Relaxed structures: Cd4SeTe3

Superlattices of Cd4SeTe3 and Zn4SeTe3 were built with (001) interfaces. Each has n planes of Cd and then n of Zn, and n was varied. Indices refer to the conventional cell of the ordered crystal (Cm). On the cubic axes of the simpler crystal in which Se and Te aren't told apart, (001) is of the type {111}. Each stands free: its atoms and lattice relaxed, so the two kinds of layer share one in-plane lattice. The two pure crystals are given unstrained, in the same structure.

Cd4SeTe3 (R3m), relaxed in PBEsol (VASP):
{"group": "R3m", "cell": {"a": 4.523, "c": 44.25}, "sites": [["Cd", "3a", 0, 0, 0.0013], ["Cd", "3a", 0, 0, 0.2489], ["Cd", "3a", 0, 0, 0.4963], ["Cd", "3a", 0, 0, 0.7536], ["Se", "3a", 0, 0, 0.8132], ["Te", "3a", 0, 0, 0.0646], ["Te", "3a", 0, 0, 0.3122], ["Te", "3a", 0, 0, 0.5599]]}

Cd4SeTe3 (R3m), relaxed in PBEsol+U (Quantum ESPRESSO):
{"group": "R3m", "cell": {"a": 4.529, "c": 44.3}, "sites": [["Cd", "3a", 0, 0, 0.0013], ["Cd", "3a", 0, 0, 0.2489], ["Cd", "3a", 0, 0, 0.4962], ["Cd", "3a", 0, 0, 0.7537], ["Se", "3a", 0, 0, 0.8132], ["Te", "3a", 0, 0, 0.0646], ["Te", "3a", 0, 0, 0.3122], ["Te", "3a", 0, 0, 0.5598]]}

Zn2Cd2SeTe3 (R3m), 2 + 2 superlattice, relaxed in PBEsol (VASP):
{"group": "R3m", "cell": {"a": 4.365, "c": 42.907}, "sites": [["Cd", "3a", 0, 0, 0.5059], ["Cd", "3a", 0, 0, 0.7477], ["Se", "3a", 0, 0, 0.1923], ["Te", "3a", 0, 0, 0.4406], ["Te", "3a", 0, 0, 0.6827], ["Te", "3a", 0, 0, 0.9352], ["Zn", "3a", 0, 0, 0.2492], ["Zn", "3a", 0, 0, 0.9965]]}

Zn2Cd2SeTe3 (R3m), 2 + 2 superlattice, relaxed in PBEsol+U (Quantum ESPRESSO):
{"group": "R3m", "cell": {"a": 4.375, "c": 42.969}, "sites": [["Cd", "3a", 0, 0, 0.506], ["Cd", "3a", 0, 0, 0.7479], ["Se", "3a", 0, 0, 0.1919], ["Te", "3a", 0, 0, 0.4407], ["Te", "3a", 0, 0, 0.6829], ["Te", "3a", 0, 0, 0.9352], ["Zn", "3a", 0, 0, 0.249], ["Zn", "3a", 0, 0, 0.9966]]}

Zn2Cd2SeTe3 (R3m), 4 + 4 superlattice, relaxed in PBEsol (VASP):
{"group": "R3m", "cell": {"a": 4.361, "c": 86.102}, "sites": [["Cd", "3a", 0, 0, 0.2497], ["Cd", "3a", 0, 0, 0.4973], ["Cd", "3a", 0, 0, 0.6287], ["Cd", "3a", 0, 0, 0.876], ["Se", "3a", 0, 0, 0.4062], ["Se", "3a", 0, 0, 0.9065], ["Te", "3a", 0, 0, 0.0347], ["Te", "3a", 0, 0, 0.1509], ["Te", "3a", 0, 0, 0.2822], ["Te", "3a", 0, 0, 0.5296], ["Te", "3a", 0, 0, 0.6611], ["Te", "3a", 0, 0, 0.7775], ["Zn", "3a", 0, 0, 0.0042], ["Zn", "3a", 0, 0, 0.1205], ["Zn", "3a", 0, 0, 0.3778], ["Zn", "3a", 0, 0, 0.747]]}

Zn4SeTe3 (R3m), relaxed in PBEsol (VASP):
{"group": "R3m", "cell": {"a": 4.221, "c": 41.287}, "sites": [["Se", "3a", 0, 0, 0.1872], ["Te", "3a", 0, 0, 0.44], ["Te", "3a", 0, 0, 0.6877], ["Te", "3a", 0, 0, 0.9353], ["Zn", "3a", 0, 0, 0.2464], ["Zn", "3a", 0, 0, 0.5037], ["Zn", "3a", 0, 0, 0.7511], ["Zn", "3a", 0, 0, 0.9987]]}

Zn4SeTe3 (R3m), relaxed in PBEsol+U (Quantum ESPRESSO):
{"group": "R3m", "cell": {"a": 4.233, "c": 41.405}, "sites": [["Se", "3a", 0, 0, 0.1871], ["Te", "3a", 0, 0, 0.44], ["Te", "3a", 0, 0, 0.6877], ["Te", "3a", 0, 0, 0.9353], ["Zn", "3a", 0, 0, 0.2463], ["Zn", "3a", 0, 0, 0.5038], ["Zn", "3a", 0, 0, 0.7511], ["Zn", "3a", 0, 0, 0.9987]]}
